Relaxed structures: PbHg3Te4

The Pb and Hg atoms of PbHg3Te4 were arranged in different patterns on the sites that they share. All patterns used one cell of 16 atoms with 8 of these sites, and the atoms and the lattice relaxed.

PbHg3Te4 (Amm2), Amm2 order, relaxed in PBEsol (VASP):
{"group": "Amm2", "cell": {"a": 4.665, "b": 9.618, "c": 13.355}, "sites": [["Hg", "2b", 0.5, 0, 0.4995], ["Hg", "4d", 0, 0.2425, 0.2506], ["Pb", "2b", 0.5, 0, 0.0032], ["Te", "2a", 0, 0, 0.3747], ["Te", "2a", 0, 0, 0.8575], ["Te", "4e", 0.5, 0.232, 0.6319]]}
